Sc2InAlO6 (P-6m2)

This crystal was built from Sc2GaAlO6 (P-6m2; itself made from InGaO3 by substitution) by replacing Ga by In.

Structure relaxed by PBEsol in the program Quantum ESPRESSO. Also run on that structure: the hybrid PBE0 (VASP) and rSCAN (VASP). Relaxed separately: the machine-learned potential SevenNet-l3i5.

Computing times, on virtual CPUs of a shared server
Method | k-points | One run
PBEsol (Quantum ESPRESSO) | 9×9×2 | 4 min on 2 CPUs
rSCAN (VASP) | 9×9×2 | not given
PBE0 (VASP) | 5×5×1 | not given
SevenNet-l3i5 | n/a | 1 s on 1 CPU
One run is the wall time to compute the 10-atom cell from scratch, at fixed geometry with those k-points, plus any analysis of its bands, orbitals and charges, which differs between methods.

A machine-learned potential finds that this structure, once disturbed, distorts and gains at least 22 meV per atom. The PBE0 k-mesh misses a band edge, which was reached by a step of 0.14 eV along the PBEsol bands.

The crystal is hexagonal (P-6m2). Its primitive cell in POSCAR format:
Sc2InAlO6
1.0
0 2.9291 1.6911
0 -2.9291 1.6911
11.7186 0 0
O Al Sc In
6 1 2 1
Direct
0.3333 0.6667 0.1547
0.6667 0.3333 0.6861
0.6667 0.3333 0.3139
0.3333 0.6667 0.8453
0 0 0
0 0 0.5
0.3333 0.6667 0
0 0 0.2322
0 0 0.7678
0.6667 0.3333 0.5

Sc has 6 O at 2.15 to 2.18 Å; Al has 5 O at 1.81 to 1.95 Å; In has 5 O at 1.95 to 2.18 Å.

Property | Method and value
Band gap (eV) | PBEsol gives 2.50, PBE0 gives 4.83, rSCAN gives 3.04
Formation energy (eV/atom) | PBEsol gives −2.878, SevenNet-l3i5 gives −2.804
Volume per atom (Å³) | PBEsol gives 11.61, SevenNet-l3i5 gives 12.03
Bulk modulus (GPa) | SevenNet-l3i5 gives 168
Harmonic-mean electron mass (m_e) | PBEsol gives 0.556
Harmonic-mean hole mass (m_e) | PBEsol gives 1.28

In PBEsol the gap is indirect; the valence edge is mainly O p; the conduction edge is mainly In s and O s.

At 0 K, SevenNet-l3i5 finds it unstable, with imaginary vibration at the zone centre (down to 63i cm⁻¹).